Computed properties of Li8RhO6 (P63cm)

Li8RhO6 was modelled from Li8CoO6 (P63cm) by replacing Co by Rh.

VASP relaxed the cell in PBE, with PBE PAW potentials (Li_sv, O, Rh_pv), a 520 eV cutoff, Gaussian smearing of 0.1 eV. That geometry also served for r2SCAN (VASP). A copy was also relaxed with the machine-learned potential MACE-MPA-0.

Computing times, on virtual CPUs of a shared server
Method | k-points | One run
PBE (VASP) | 7×7×3 | 2.4 min on 4 CPUs
r2SCAN (VASP) | 7×7×3 | 9.8 min on 8 CPUs
MACE-MPA-0 | n/a | 1 s on 1 CPU
One run is the wall time to compute the 30-atom cell from scratch, at fixed geometry with those k-points, plus any analysis of its bands, orbitals and charges, which differs between methods.

The density of states is a broadened average over interpolated bands, and can be 20% or more from the value at the Fermi level itself. In a related crystal, the density of states within 0.4 eV of E_F still moved on a denser k-mesh. A review of the runs doubts the density of states from PBE (VASP) and r2SCAN (VASP), as the k-mesh, or the interpolation on it, may be too coarse.

Formation energy (eV/atom): PBE gives −1.603
Volume per atom (Å³): PBE gives 9.77, MACE-MPA-0 gives 9.76
Bulk modulus (GPa): MACE-MPA-0 gives 76
Density of states within 0.4 eV of E_F (states/eV per atom): PBE gives 0.11, r2SCAN gives 0.06

It has no band gap in PBE, and the states at the Fermi level are mainly Rh d and O p.

At 0 K, MACE-MPA-0 finds no imaginary vibration at the zone centre.

{"space_group": "P63cm (No. 185)", "abc_angstrom": [5.609, 5.609, 10.757], "angles": [90, 90, 120], "sites": [["Li", "6c", 0, 0.3178, 0.2639], ["Li", "6c", 0, 0.6332, 0.1347], ["Li", "4b", 0.3333, 0.6667, 0.4018], ["O", "6c", 0, 0.328, 0.4531], ["O", "4b", 0.3333, 0.6667, 0.2191], ["O", "2a", 0, 0, 0.1832], ["Rh", "2a", 0, 0, 0.4619]]}